Relaxed structures: Ca2ThTe4

In Ca2ThTe4, a fraction x of the Te atoms was replaced by S. Every composition used one cell of 7 atoms with 4 of these sites, and the atoms and the lattice relaxed.

Ca2ThTe4 (Cmmm), relaxed in PBEsol:
{"group": "Cmmm", "cell": {"a": 8.842, "b": 12.569, "c": 4.463}, "sites": [["Ca", "4e", 0.25, 0.25, 0], ["Te", "4g", 0.2465, 0.5, 0], ["Te", "4j", 0, 0.2514, 0.5], ["Th", "2c", 0, 0.5, 0.5]]}

Ca2ThTe4 (Cmmm), relaxed in r2SCAN+D3(BJ)-ATM:
{"group": "Cmmm", "cell": {"a": 8.912, "b": 12.7, "c": 4.508}, "sites": [["Ca", "4e", 0.25, 0.25, 0], ["Te", "4g", 0.2463, 0.5, 0], ["Te", "4j", 0, 0.2522, 0.5], ["Th", "2c", 0, 0.5, 0.5]]}

Ca2ThTe3S (Amm2), relaxed in PBEsol:
{"group": "Amm2", "cell": {"a": 4.389, "b": 11.855, "c": 8.949}, "sites": [["Ca", "4d", 0, 0.2347, 0.2389], ["S", "2a", 0, 0, 0.3058], ["Te", "2a", 0, 0, 0.7432], ["Te", "4e", 0.5, 0.237, 0.9889], ["Th", "2b", 0.5, 0, 0.4955]]}

Ca2ThTe3S (Amm2), relaxed in r2SCAN+D3(BJ)-ATM:
{"group": "Amm2", "cell": {"a": 4.431, "b": 11.972, "c": 9.012}, "sites": [["Ca", "4d", 0, 0.2354, 0.2399], ["S", "2a", 0, 0, 0.3033], ["Te", "2a", 0, 0, 0.7416], ["Te", "4e", 0.5, 0.2378, 0.9905], ["Th", "2b", 0.5, 0, 0.4943]]}

Ca2ThTe2S2 (Cmmm), relaxed in PBEsol:
{"group": "Cmmm", "cell": {"a": 8.079, "b": 12.434, "c": 4.174}, "sites": [["Ca", "4e", 0.25, 0.25, 0], ["S", "4j", 0, 0.2771, 0.5], ["Te", "4g", 0.219, 0, 0], ["Th", "2c", 0, 0.5, 0.5]]}

Ca2ThTe2S2 (Cmmm), relaxed in r2SCAN+D3(BJ)-ATM:
{"group": "Cmmm", "cell": {"a": 8.164, "b": 12.519, "c": 4.218}, "sites": [["Ca", "4e", 0.25, 0.25, 0], ["S", "4j", 0, 0.2768, 0.5], ["Te", "4g", 0.2214, 0, 0], ["Th", "2c", 0, 0.5, 0.5]]}

Ca2ThTeS3 (Amm2), relaxed in PBEsol:
{"group": "Amm2", "cell": {"a": 4.152, "b": 11.961, "c": 7.839}, "sites": [["Ca", "4d", 0, 0.2347, 0.2284], ["S", "2a", 0, 0, 0.2744], ["S", "4e", 0.5, 0.2302, 0.4838], ["Te", "2a", 0, 0, 0.7979], ["Th", "2b", 0.5, 0, 0.5033]]}

Ca2ThTeS3 (Amm2), relaxed in r2SCAN+D3(BJ)-ATM:
{"group": "Amm2", "cell": {"a": 4.184, "b": 12.054, "c": 7.916}, "sites": [["Ca", "4d", 0, 0.2354, 0.2299], ["S", "2a", 0, 0, 0.2732], ["S", "4e", 0.5, 0.2301, 0.4853], ["Te", "2a", 0, 0, 0.7946], ["Th", "2b", 0.5, 0, 0.5019]]}

Ca2ThS4 (Cmmm), relaxed in PBEsol:
{"group": "Cmmm", "cell": {"a": 7.926, "b": 11.446, "c": 4.099}, "sites": [["Ca", "4e", 0.25, 0.25, 0], ["S", "4g", 0.2326, 0.5, 0], ["S", "4j", 0, 0.2588, 0.5], ["Th", "2c", 0, 0.5, 0.5]]}

Ca2ThS4 (Cmmm), relaxed in r2SCAN+D3(BJ)-ATM:
{"group": "Cmmm", "cell": {"a": 7.959, "b": 11.519, "c": 4.125}, "sites": [["Ca", "4e", 0.25, 0.25, 0], ["S", "4g", 0.234, 0.5, 0], ["S", "4j", 0, 0.2588, 0.5], ["Th", "2c", 0, 0.5, 0.5]]}
